Relaxed structures: AgAl5

In AgAl5, every Ag atom was replaced by Cu, Ru or Ir. Each began in the structure of AgAl5, and the atoms and the lattice relaxed within its symmetry.

AgAl5 (Pmmm), relaxed in r2SCAN (VASP):
{"group": "Pmmm", "cell": {"a": 2.839, "b": 3.99, "c": 8.565}, "sites": [["Ag", "1a", 0, 0, 0], ["Al", "1h", 0.5, 0.5, 0.5], ["Al", "2q", 0, 0, 0.3354], ["Al", "2t", 0.5, 0.5, 0.1695]]}

AgAl5 (Pmmm), relaxed in PBEsol (VASP):
{"group": "Pmmm", "cell": {"a": 2.848, "b": 3.979, "c": 8.621}, "sites": [["Ag", "1a", 0, 0, 0], ["Al", "1h", 0.5, 0.5, 0.5], ["Al", "2q", 0, 0, 0.3335], ["Al", "2t", 0.5, 0.5, 0.1667]]}

AgAl5 (Pmmm), relaxed in optPBE-vdW (VASP):
{"group": "Pmmm", "cell": {"a": 2.889, "b": 4.038, "c": 8.724}, "sites": [["Ag", "1a", 0, 0, 0], ["Al", "1h", 0.5, 0.5, 0.5], ["Al", "2q", 0, 0, 0.3348], ["Al", "2t", 0.5, 0.5, 0.1693]]}

AgAl5 (Pmmm), relaxed in SCAN (VASP):
{"group": "Pmmm", "cell": {"a": 2.846, "b": 3.952, "c": 8.622}, "sites": [["Ag", "1a", 0, 0, 0], ["Al", "1h", 0.5, 0.5, 0.5], ["Al", "2q", 0, 0, 0.3328], ["Al", "2t", 0.5, 0.5, 0.1657]]}

CuAl5 (Pmmm), relaxed in PBEsol (VASP):
{"group": "Pmmm", "cell": {"a": 2.781, "b": 3.89, "c": 8.452}, "sites": [["Al", "1h", 0.5, 0.5, 0.5], ["Al", "2q", 0, 0, 0.3251], ["Al", "2t", 0.5, 0.5, 0.156], ["Cu", "1a", 0, 0, 0]]}

CuAl5 (Pmmm), relaxed in optPBE-vdW (VASP):
{"group": "Pmmm", "cell": {"a": 2.808, "b": 3.944, "c": 8.559}, "sites": [["Al", "1h", 0.5, 0.5, 0.5], ["Al", "2q", 0, 0, 0.3247], ["Al", "2t", 0.5, 0.5, 0.1563], ["Cu", "1a", 0, 0, 0]]}

RuAl5 (Pmmm), relaxed in r2SCAN (VASP):
{"group": "Pmmm", "cell": {"a": 2.981, "b": 3.684, "c": 8.119}, "sites": [["Al", "1h", 0.5, 0.5, 0.5], ["Al", "2q", 0, 0, 0.3251], ["Al", "2t", 0.5, 0.5, 0.1546], ["Ru", "1a", 0, 0, 0]]}

RuAl5 (Pmmm), relaxed in PBEsol (VASP):
{"group": "Pmmm", "cell": {"a": 2.983, "b": 3.692, "c": 8.138}, "sites": [["Al", "1h", 0.5, 0.5, 0.5], ["Al", "2q", 0, 0, 0.3244], ["Al", "2t", 0.5, 0.5, 0.1537], ["Ru", "1a", 0, 0, 0]]}

RuAl5 (Pmmm), relaxed in optPBE-vdW (VASP):
{"group": "Pmmm", "cell": {"a": 3.033, "b": 3.739, "c": 8.145}, "sites": [["Al", "1h", 0.5, 0.5, 0.5], ["Al", "2q", 0, 0, 0.3251], ["Al", "2t", 0.5, 0.5, 0.1549], ["Ru", "1a", 0, 0, 0]]}

RuAl5 (Pmmm), relaxed in SCAN (VASP):
{"group": "Pmmm", "cell": {"a": 2.99, "b": 3.653, "c": 8.12}, "sites": [["Al", "1h", 0.5, 0.5, 0.5], ["Al", "2q", 0, 0, 0.3245], ["Al", "2t", 0.5, 0.5, 0.1537], ["Ru", "1a", 0, 0, 0]]}

IrAl5 (Pmmm), relaxed in r2SCAN (VASP):
{"group": "Pmmm", "cell": {"a": 2.862, "b": 3.789, "c": 8.229}, "sites": [["Al", "1h", 0.5, 0.5, 0.5], ["Al", "2q", 0, 0, 0.3267], ["Al", "2t", 0.5, 0.5, 0.156], ["Ir", "1a", 0, 0, 0]]}

IrAl5 (Pmmm), relaxed in PBEsol (VASP):
{"group": "Pmmm", "cell": {"a": 2.86, "b": 3.796, "c": 8.27}, "sites": [["Al", "1h", 0.5, 0.5, 0.5], ["Al", "2q", 0, 0, 0.3257], ["Al", "2t", 0.5, 0.5, 0.155], ["Ir", "1a", 0, 0, 0]]}

IrAl5 (Pmmm), relaxed in optPBE-vdW (VASP):
{"group": "Pmmm", "cell": {"a": 2.899, "b": 3.833, "c": 8.32}, "sites": [["Al", "1h", 0.5, 0.5, 0.5], ["Al", "2q", 0, 0, 0.3263], ["Al", "2t", 0.5, 0.5, 0.1557], ["Ir", "1a", 0, 0, 0]]}

CuAl5 (Pmmm), held on the lattice of AgAl5, relaxed in r2SCAN (VASP):
{"group": "Pmmm", "cell": {"a": 2.839, "b": 3.99, "c": 8.566}, "sites": [["Al", "1h", 0.5, 0.5, 0.5], ["Al", "2q", 0, 0, 0.3243], ["Al", "2t", 0.5, 0.5, 0.1563], ["Cu", "1a", 0, 0, 0]]}

CuAl5 (Pmmm), held on the lattice of AgAl5, relaxed in PBEsol (VASP):
{"group": "Pmmm", "cell": {"a": 2.848, "b": 3.979, "c": 8.621}, "sites": [["Al", "1h", 0.5, 0.5, 0.5], ["Al", "2q", 0, 0, 0.3234], ["Al", "2t", 0.5, 0.5, 0.155], ["Cu", "1a", 0, 0, 0]]}

CuAl5 (Pmmm), held on the lattice of AgAl5, relaxed in optPBE-vdW (VASP):
{"group": "Pmmm", "cell": {"a": 2.89, "b": 4.041, "c": 8.717}, "sites": [["Al", "1h", 0.5, 0.5, 0.5], ["Al", "2q", 0, 0, 0.3229], ["Al", "2t", 0.5, 0.5, 0.1555], ["Cu", "1a", 0, 0, 0]]}
